Relaxed structures: Au4Pb2P3Sb

A uniaxial stress strained Au4Pb2P3Sb along [100]. Positive strain is tensile. Indices refer to the conventional cell of the ordered crystal (Cm). The atoms and the rest of the lattice relaxed, so that the only stress is the imposed one.

Au4Pb2P3Sb (Cm), -2% uniaxial strain along [100], relaxed in PBEsol (VASP):
{"group": "Cm", "cell": {"a": 11.38, "b": 3.391, "c": 11.743, "beta": 92.39}, "sites": [["Au", "2a", 0.0017, 0, 0.0039], ["Au", "2a", 0.0069, 0, 0.4844], ["Au", "2a", 0.2287, 0, 0.2392], ["Au", "2a", 0.2666, 0.5, 0.7692], ["P", "2a", 0.1972, 0, 0.4319], ["P", "2a", 0.2043, 0, 0.0438], ["P", "2a", 0.2993, 0.5, 0.9641], ["Pb", "2a", 0.0128, 0.5, 0.7712], ["Pb", "2a", 0.4838, 0, 0.2393], ["Sb", "2a", 0.2987, 0.5, 0.553]]}

Au4Pb2P3Sb (Cm), -1% uniaxial strain along [100], relaxed in PBEsol (VASP):
{"group": "Cm", "cell": {"a": 11.496, "b": 3.38, "c": 11.69, "beta": 92.31}, "sites": [["Au", "2a", 0.0018, 0, 0.0037], ["Au", "2a", 0.0071, 0, 0.4855], ["Au", "2a", 0.2265, 0, 0.2395], ["Au", "2a", 0.2686, 0.5, 0.7693], ["P", "2a", 0.196, 0, 0.4331], ["P", "2a", 0.2035, 0, 0.0432], ["P", "2a", 0.3001, 0.5, 0.965], ["Pb", "2a", 0.0164, 0.5, 0.7667], ["Pb", "2a", 0.4803, 0, 0.2418], ["Sb", "2a", 0.2997, 0.5, 0.5522]]}

Au4Pb2P3Sb (Cm), +1% uniaxial strain along [100], relaxed in PBEsol (VASP):
{"group": "Cm", "cell": {"a": 11.728, "b": 3.366, "c": 11.586, "beta": 92.4}, "sites": [["Au", "2a", 0.0015, 0, 0.0035], ["Au", "2a", 0.0077, 0, 0.4877], ["Au", "2a", 0.2228, 0, 0.2401], ["Au", "2a", 0.2722, 0.5, 0.7693], ["P", "2a", 0.1938, 0, 0.4355], ["P", "2a", 0.202, 0, 0.042], ["P", "2a", 0.3009, 0.5, 0.9666], ["Pb", "2a", 0.0232, 0.5, 0.7589], ["Pb", "2a", 0.474, 0, 0.2456], ["Sb", "2a", 0.3019, 0.5, 0.5506]]}

Au4Pb2P3Sb (Cm), +2% uniaxial strain along [100], relaxed in PBEsol (VASP):
{"group": "Cm", "cell": {"a": 11.844, "b": 3.36, "c": 11.538, "beta": 92.51}, "sites": [["Au", "2a", 0.0012, 0, 0.0036], ["Au", "2a", 0.008, 0, 0.4884], ["Au", "2a", 0.2212, 0, 0.2405], ["Au", "2a", 0.2737, 0.5, 0.7692], ["P", "2a", 0.1929, 0, 0.4367], ["P", "2a", 0.2013, 0, 0.0415], ["P", "2a", 0.3011, 0.5, 0.9674], ["Pb", "2a", 0.0264, 0.5, 0.7563], ["Pb", "2a", 0.4711, 0, 0.2467], ["Sb", "2a", 0.3031, 0.5, 0.5498]]}

Au4Pb2P3Sb (Cm), +2% uniaxial strain along [100], other dimensions held, relaxed in PBEsol (VASP):
{"group": "Cm", "cell": {"a": 11.845, "b": 3.372, "c": 11.637, "beta": 92.37}, "sites": [["Au", "2a", 0.0013, 0, 0.0036], ["Au", "2a", 0.0077, 0, 0.4868], ["Au", "2a", 0.2218, 0, 0.2403], ["Au", "2a", 0.2732, 0.5, 0.7691], ["P", "2a", 0.1935, 0, 0.4359], ["P", "2a", 0.2016, 0, 0.0422], ["P", "2a", 0.3009, 0.5, 0.9666], ["Pb", "2a", 0.0251, 0.5, 0.7602], ["Pb", "2a", 0.4722, 0, 0.2453], ["Sb", "2a", 0.3027, 0.5, 0.5499]]}
